Monoclinic Y4AsO4Cl from first principles

The starting structure is that of Tb2O2Se (I4/mmm), with Se replaced by equal parts of As and Cl and Tb replaced by Y in one ordered arrangement.

How was it computed?
PBE: plane-wave DFT (VASP), gave the structure
PBE0@PBE: hybrid DFT (GPAW), at the PBE geometry
SevenNet-l3i5: machine-learned potential, relaxed for itself

Computing times, on virtual CPUs of a shared server
Method | k-points | One run
PBE (VASP) | 6×6×4 | not given
PBE0@PBE (GPAW) | 4×4×2 | 9.6 min on 4 CPUs
SevenNet-l3i5 | n/a | under 1 s on 1 CPU
One run is the wall time to compute the 10-atom cell from scratch, at fixed geometry with those k-points, plus any analysis of its bands, orbitals and charges, which differs between methods.

A machine-learned potential finds that this structure, once disturbed, distorts and gains at least 25 meV per atom.

What does the calculation predict?
Property | Method and value
Band gap (eV) | PBE gives 0.43, PBE0@PBE gives 1.85
Formation energy (eV/atom) | PBE gives −2.968, SevenNet-l3i5 gives −2.949
Volume per atom (Å³) | PBE gives 18.28, SevenNet-l3i5 gives 18.22
Bulk modulus (GPa) | SevenNet-l3i5 gives 72
Harmonic-mean electron mass (m_e) | PBE gives 0.387

In PBE the gap is direct; the valence edge is mainly As p.

What is known of its stability?
At 0 K, SevenNet-l3i5 finds it unstable, with imaginary vibration in a supercell of 80 atoms (down to 34i cm⁻¹).

Where are the atoms?
The crystal is monoclinic (C2/m). Its primitive cell in POSCAR format:
Y4AsO4Cl
1.0
6.8111 -1.9298 -0.557
6.8111 1.9298 -0.557
-3.1048 0 7.2084
O Cl As Y
4 1 1 4
Direct
0.2738 0.2738 0.3906
0.7613 0.7613 0.1256
0.2387 0.2387 0.8744
0.7262 0.7262 0.6094
0 0 0.5
0 0 0
0.35 0.35 0.1905
0.6689 0.6689 0.2909
0.3311 0.3311 0.7091
0.65 0.65 0.8095